Relaxed structures: Ga3Al3As5Sb

In Ga3Al3As5Sb, one As atom in 15 (site 3 of 5) was replaced by Si, P or Se. All runs used one cell of 36 atoms, in which the atoms and the lattice relaxed.

Si substituting for As (site 3 of 5) in Ga3Al3As5Sb (P3m1), 1 in 15, relaxed in PBE (VASP):
{"group": "P31m", "cell": {"a": 7.077, "c": 20.424}, "sites": [["Al", "1a", 0, 0, 0.3223], ["Al", "1a", 0, 0, 0.6708], ["Al", "2b", "1/3", "2/3", 0.3209], ["Al", "2b", "1/3", "2/3", 0.6719], ["Al", "3c", 0, 0.6674, 0.16], ["As", "1a", 0, 0, 0.201], ["As", "1a", 0, 0, 0.8747], ["As", "2b", "1/3", "2/3", 0.2], ["As", "2b", "1/3", "2/3", 0.5489], ["As", "2b", "1/3", "2/3", 0.8755], ["As", "3c", 0, 0.6666, 0.7121], ["As", "3c", 0, 0.6671, 0.0384], ["Ga", "1a", 0, 0, 0.9966], ["Ga", "2b", "1/3", "2/3", 0.9972], ["Ga", "3c", 0, 0.6657, 0.8341], ["Ga", "3c", 0, 0.6762, 0.5131], ["Sb", "3c", 0, 0.6647, 0.3794], ["Si", "1a", 0, 0, 0.5503]]}

P substituting for As (site 3 of 5) in Ga3Al3As5Sb (P3m1), 1 in 15, relaxed in PBE (VASP):
{"group": "P31m", "cell": {"a": 7.095, "c": 20.283}, "sites": [["Al", "1a", 0, 0, 0.3228], ["Al", "1a", 0, 0, 0.6685], ["Al", "2b", "1/3", "2/3", 0.3251], ["Al", "2b", "1/3", "2/3", 0.6718], ["Al", "3c", 0, 0.6657, 0.1619], ["As", "1a", 0, 0, 0.2007], ["As", "1a", 0, 0, 0.8752], ["As", "2b", "1/3", "2/3", 0.2024], ["As", "2b", "1/3", "2/3", 0.5489], ["As", "2b", "1/3", "2/3", 0.8743], ["As", "3c", 0, 0.666, 0.039], ["As", "3c", 0, 0.6682, 0.7104], ["Ga", "1a", 0, 0, 0.9983], ["Ga", "2b", "1/3", "2/3", 0.9975], ["Ga", "3c", 0, 0.6677, 0.8339], ["Ga", "3c", 0, 0.6761, 0.5104], ["P", "1a", 0, 0, 0.5494], ["Sb", "3c", 0, 0.6689, 0.378]]}

Se substituting for As (site 3 of 5) in Ga3Al3As5Sb (P3m1), 1 in 15, spin-polarized, relaxed in PBE (VASP):
{"group": "P31m", "cell": {"a": 7.139, "c": 20.312}, "sites": [["Al", "1a", 0, 0, 0.3225], ["Al", "1a", 0, 0, 0.6745], ["Al", "2b", "1/3", "2/3", 0.323], ["Al", "2b", "1/3", "2/3", 0.6743], ["Al", "3c", 0, 0.6662, 0.1613], ["As", "1a", 0, 0, 0.2004], ["As", "1a", 0, 0, 0.8753], ["As", "2b", "1/3", "2/3", 0.201], ["As", "2b", "1/3", "2/3", 0.5518], ["As", "2b", "1/3", "2/3", 0.8748], ["As", "3c", 0, 0.6664, 0.0387], ["As", "3c", 0, 0.6673, 0.7117], ["Ga", "1a", 0, 0, 0.9988], ["Ga", "2b", "1/3", "2/3", 0.9984], ["Ga", "3c", 0, 0.6511, 0.5068], ["Ga", "3c", 0, 0.6675, 0.8358], ["Sb", "3c", 0, 0.6675, 0.3752], ["Se", "1a", 0, 0, 0.5496]]}
